Relaxed structures: Lu6ZnSnC2

In Lu6ZnSnC2, one C atom in 6 was replaced by B or Si. All runs used one cell of 30 atoms, in which the atoms and the lattice relaxed.

B substituting for C in Lu6ZnSnC2 (P4/mmm), 1 in 6, relaxed in PBEsol (VASP):
{"group": "Cmm2", "cell": {"a": 6.647, "b": 19.94, "c": 9.447}, "sites": [["B", "2b", 0, 0.5, 0.2544], ["C", "2b", 0, 0.5, 0.7499], ["C", "4e", 0, 0.1665, 0.749], ["C", "4e", 0, 0.168, 0.254], ["Lu", "2b", 0, 0.5, 0.5038], ["Lu", "2b", 0, 0.5, 0.9968], ["Lu", "4c", 0.25, 0.25, 0.2416], ["Lu", "4c", 0.25, 0.25, 0.758], ["Lu", "4e", 0, 0.1668, 0.9992], ["Lu", "4e", 0, 0.1673, 0.5008], ["Lu", "8f", 0.2473, 0.0846, 0.2419], ["Lu", "8f", 0.2494, 0.0834, 0.7571], ["Sn", "2a", 0, 0, 0.5007], ["Sn", "4e", 0, 0.3331, 0.5012], ["Zn", "2a", 0, 0, 0.9962], ["Zn", "4e", 0, 0.332, 0.9973]]}

Si substituting for C in Lu6ZnSnC2 (P4/mmm), 1 in 6, relaxed in PBEsol (VASP):
{"group": "Cmm2", "cell": {"a": 6.717, "b": 20.217, "c": 9.522}, "sites": [["C", "2b", 0, 0.5, 0.7572], ["C", "4e", 0, 0.1675, 0.7482], ["C", "4e", 0, 0.1709, 0.2521], ["Lu", "2b", 0, 0.5, 0.5258], ["Lu", "2b", 0, 0.5, 0.9918], ["Lu", "4c", 0.25, 0.25, 0.2617], ["Lu", "4c", 0.25, 0.25, 0.7384], ["Lu", "4e", 0, 0.1584, 0.5013], ["Lu", "4e", 0, 0.1846, 0.9962], ["Lu", "8f", 0.2374, 0.0909, 0.2227], ["Lu", "8f", 0.2471, 0.0845, 0.7714], ["Si", "2b", 0, 0.5, 0.2626], ["Sn", "2a", 0, 0, 0.5017], ["Sn", "4e", 0, 0.3353, 0.5002], ["Zn", "2a", 0, 0, 0.9962], ["Zn", "4e", 0, 0.3341, 0.9959]]}
